Sc2Ag (I4/mmm)

This crystal was modelled from Ti2Ag (I4/mmm) by replacing Ti by Sc.

How was it computed?
We optimised the atoms and lattice with plane-wave r2SCAN in VASP, keeping the symmetry. For comparison we relaxed it with PBEsol (VASP) and the machine-learned potential MACE-MPA-0.

Computing times, on virtual CPUs of a shared AMD EPYC server
Method | k-points | One run
r2SCAN (VASP) | 14×14×14 | 2.1 min on 2 CPUs
PBEsol (VASP) | 14×14×14 | 84 s on 1 CPU
r2SCAN+rVV10 (VASP) | 14×14×14 | 4.6 min on 1 CPU
RPA@PBEsol (VASP) | n/a | 33 min on 16 CPUs
MACE-MPA-0 | n/a | under 1 s on 1 CPU
One run is the wall time to compute the 3-atom cell from scratch, at fixed geometry with those k-points, plus any analysis of its bands, orbitals and charges, which differs between methods. The RPA's time for a cell covers about twenty starts of its program, on the primitive cell and several k-meshes, which count as one run.

The Fermi velocity is from interpolated bands, which at times puts it 10 to 20% too low. The density of states is a broadened average over interpolated bands, and can be 20% or more from the value at the Fermi level itself.

Where are the atoms?
The crystal is tetragonal (I4/mmm). Its primitive cell in fractional coordinates:
a, b, c = 3.316, 3.316, 6.436 Å; α, β, γ = 104.93°, 75.07°, 90°
Sc 0.3494 0.6506 0.3013
Sc 0.6506 0.3494 0.6987
Ag 0 0 0

What does the calculation predict?
Formation energy (eV/atom): r2SCAN gives −0.145, PBEsol gives −0.149, MACE-MPA-0 gives −0.156
Volume per atom (Å³): r2SCAN gives 21.97, PBEsol gives 21.05, MACE-MPA-0 gives 22.33
Bulk modulus (GPa): MACE-MPA-0 gives 54
Density of states at E_F (states/eV per atom): r2SCAN gives 1.72, PBEsol gives 1.92
Mean Fermi velocity (10⁵ m/s): r2SCAN gives 2.2, PBEsol gives 2.0

It has no band gap in r2SCAN, and the states at the Fermi level are mainly Sc d.

What is known of its stability?
At 0 K, MACE-MPA-0 finds no imaginary vibration in a supercell of 12 atoms. The RPA's numerical error is about 5 meV per atom in a crystal with a clear gap and 15 in one without (40 in a magnetic metal), or at times three times that, so it doesn't resolve smaller differences. In RPA@PBEsol (VASP), at the r2SCAN geometry and so with some strain energy, this crystal's formation energy from the elements is −0.159 eV/atom.